Tetragonal TaVAl2 from first principles

This crystal was modelled from TiVAl2 (P4/mmm) by replacing Ti by Ta.

We optimised the atoms and lattice with plane-wave r2SCAN in our DFT code, keeping the symmetry. For comparison we relaxed it with the hybrid HSE06 (our DFT code).

Computing times, on virtual CPUs of a shared AMD EPYC server
Method | k-points | One run
r2SCAN (our DFT code) | 13×13×4 | 25 s on 1 CPU
r2SCAN+SOC (our DFT code) | 13×13×4 | 38 s on 1 CPU
HSE06 (our DFT code) | 11×11×3 | 30 s on 2 CPUs
RPA@r2SCAN (VASP) | n/a | not given
One run is the wall time to compute the 4-atom cell from scratch, at fixed geometry with those k-points, plus any analysis of its bands, orbitals and charges, which differs between methods. The RPA's time for a cell covers about twenty starts of its program, on the primitive cell and several k-meshes, which count as one run.

The plasma energy is the unscreened one, from the bands' slopes on the Fermi surface, which was sampled on a fine grid of its own, and not on the k-mesh. It is not the plasmon's energy, which is shifted by transitions between bands. Among metals that have been measured, Drude fits to optical data mostly come within 10% of such values for simple and noble metals. They are up to about 40% lower for transition metals and their compounds, and lower still for strongly correlated ones. The mean over directions is a root mean square. Spin-orbit coupling can matter with Ta: in tests on metals with 5d elements, it lowered the plasma energy by 5% typically and 17% at most. The product ρλ of resistivity and mean free path follows from the Fermi surface alone, which was sampled on a fine grid of its own, and not on the k-mesh. It assumes one mean free path λ for all electrons, and gives neither ρ nor λ by itself. The smaller it is, the less resistivity a thin film's or wire's surfaces add. As a guide to real films it is rough: among metals that have been measured, fits to resistivity against thickness match it for some, and are larger for most, at times tenfold. The mean over directions is a harmonic one, and can be far from the value in any one direction: here the values in the basal plane and along c differ by a factor of up to 1.5. Spin-orbit coupling can matter with Ta: in tests on W and Pt, it raised ρλ by 10 to 25%. HSE06 tends to make a metal's bands too wide and its moments too large, so a GGA is often nearer to measurement.

Method | Formation energy (eV/atom) | Volume per atom (Å³) | Drude plasma energy (mean over directions), in eV | Resistivity times mean free path, ρλ (mean over directions), in 10⁻¹⁶ Ω m²
r2SCAN | −0.252 | 15.40 | 4.62 | 12.5
HSE06 | −0.279 | 15.34 | n/a | n/a

It has no band gap in r2SCAN, and the states at the Fermi level are mainly V d and Ta d. It has none in HSE06 either.

At 0 K, PBEsol in our DFT code finds an imaginary vibration in a supercell of 200 atoms, which may only come from too few k-points, though local-orbital PBEsol in the program CP2K finds no imaginary vibration at the zone centre. The RPA's numerical error is about 5 meV per atom in a crystal with a clear gap and 15 in one without, or at times three times that, so it doesn't resolve smaller differences. In RPA@r2SCAN (VASP), at the r2SCAN geometry, this crystal's formation energy from the elements is −0.229 eV/atom.

data_TaVAl2
_symmetry_space_group_name_H-M 'P4/mmm'
_symmetry_Int_Tables_number 123
_cell_length_a 2.751
_cell_length_b 2.751
_cell_length_c 8.138
_cell_angle_alpha 90
_cell_angle_beta 90
_cell_angle_gamma 90
loop_
_atom_site_label
_atom_site_fract_x
_atom_site_fract_y
_atom_site_fract_z
Al1 0.5 0.5 0.262
Ta1 0 0 0
V1 0 0 0.5